Computed properties of ScGa2AlN4 (P4mm)

This crystal was derived from ScIn2AlN4 (P4mm; itself made from ScN by substitution) by replacing In by Ga.

We optimised the atoms and lattice with plane-wave PBE in VASP, keeping the symmetry. For comparison we relaxed it with the machine-learned potential MACE-MPA-0.

Computing times, on virtual CPUs of a shared server
Method | k-points | One run
PBE (VASP) | 8×8×3 | 98 s on 1 CPU
TPSS (VASP) | 8×8×3 | 6.1 min on 1 CPU
MACE-MPA-0 | n/a | under 1 s on 1 CPU
One run is the wall time to compute the 8-atom cell from scratch, at fixed geometry with those k-points, plus any analysis of its bands, orbitals and charges, which differs between methods.

{"space_group": "P4mm (No. 99)", "abc_angstrom": [3.067, 3.067, 8.499], "angles": [90, 90, 90], "sites": [["N", "1a", 0, 0, 0.2553], ["N", "1b", 0.5, 0.5, 0.4908], ["N", "1a", 0, 0, 0.7393], ["N", "1b", 0.5, 0.5, 0.0105], ["Al", "1a", 0, 0, 0.4933], ["Sc", "1b", 0.5, 0.5, 0.7471], ["Ga", "1a", 0, 0, 0.01], ["Ga", "1b", 0.5, 0.5, 0.2537]]}

Sc has 6 N at 2.17 to 2.24 Å; Al has 6 N at 2.02 to 2.17 Å; Ga has 6 N at 2.01 to 2.30 Å.

Property | Method and value
Band gap (eV) | PBE gives 0.89
Formation energy (eV/atom) | PBE gives −0.711, MACE-MPA-0 gives −0.751
Volume per atom (Å³) | PBE gives 9.99, MACE-MPA-0 gives 10.04
Harmonic-mean hole mass (m_e) | PBE gives 0.32

In PBE the gap is direct; the valence edge is mainly N p; the conduction edge is mainly Sc d.

At 0 K, MACE-MPA-0 finds it unstable, with imaginary vibration at the zone centre (down to 121i cm⁻¹).